Relaxed structures: BaAg2HfSe4

In BaAg2HfSe4, every Ag atom was replaced by Li, Na or Au. Each began in the structure of BaAg2HfSe4, and the atoms and the lattice relaxed within its symmetry.

BaAg2HfSe4 (I222), relaxed in PBEsol (VASP):
{"group": "I222", "cell": {"a": 6.699, "b": 7.571, "c": 8.488}, "sites": [["Ag", "4i", 0, 0, 0.3356], ["Ba", "2b", 0, 0.5, 0.5], ["Hf", "2d", 0, 0.5, 0], ["Se", "8k", 0.1992, 0.2984, 0.8243]]}

BaLi2HfSe4 (started in I-42m), relaxed in HSE06 (VASP):
{"group": "I222", "cell": {"a": 7.107, "b": 7.108, "c": 8.606}, "sites": [["Ba", "2b", 0, 0.5, 0.5], ["Hf", "2d", 0, 0.5, 0], ["Li", "4i", 0, 0, 0.2502], ["Se", "8k", 0.2026, 0.2974, 0.8306]]}

BaNa2HfSe4 (started in I-42m), relaxed in HSE06 (VASP):
{"group": "I222", "cell": {"a": 7.591, "b": 7.592, "c": 8.414}, "sites": [["Ba", "2d", 0, 0.5, 0], ["Hf", "2b", 0, 0.5, 0.5], ["Na", "4i", 0, 0, 0.2498], ["Se", "8k", 0.1923, 0.3077, 0.6688]]}

BaAu2HfSe4 (I222), relaxed in r2SCAN (VASP):
{"group": "I222", "cell": {"a": 6.459, "b": 8.39, "c": 8.618}, "sites": [["Au", "4i", 0, 0, 0.3363], ["Ba", "2b", 0, 0.5, 0.5], ["Hf", "2d", 0, 0.5, 0], ["Se", "8k", 0.2031, 0.3177, 0.8218]]}

BaAu2HfSe4 (I222), held on the lattice of BaAg2HfSe4, relaxed in PBEsol (VASP):
{"group": "I222", "cell": {"a": 6.699, "b": 7.57, "c": 8.488}, "sites": [["Au", "4i", 0, 0, 0.3384], ["Ba", "2b", 0, 0.5, 0.5], ["Hf", "2d", 0, 0.5, 0], ["Se", "8k", 0.2042, 0.3042, 0.82]]}

BaAu2HfSe4 (I222), held on the lattice of BaAg2HfSe4, relaxed in r2SCAN (VASP):
{"group": "I222", "cell": {"a": 6.881, "b": 7.682, "c": 8.601}, "sites": [["Au", "4i", 0, 0, 0.3379], ["Ba", "2b", 0, 0.5, 0.5], ["Hf", "2d", 0, 0.5, 0], ["Se", "8k", 0.2067, 0.3122, 0.8234]]}

BaAu2HfSe4 (I222), held on the lattice of BaAg2HfSe4, relaxed in HSE06 (VASP):
{"group": "I222", "cell": {"a": 6.891, "b": 7.762, "c": 8.582}, "sites": [["Au", "4i", 0, 0, 0.3352], ["Ba", "2b", 0, 0.5, 0.5], ["Hf", "2d", 0, 0.5, 0], ["Se", "8k", 0.207, 0.3151, 0.8232]]}
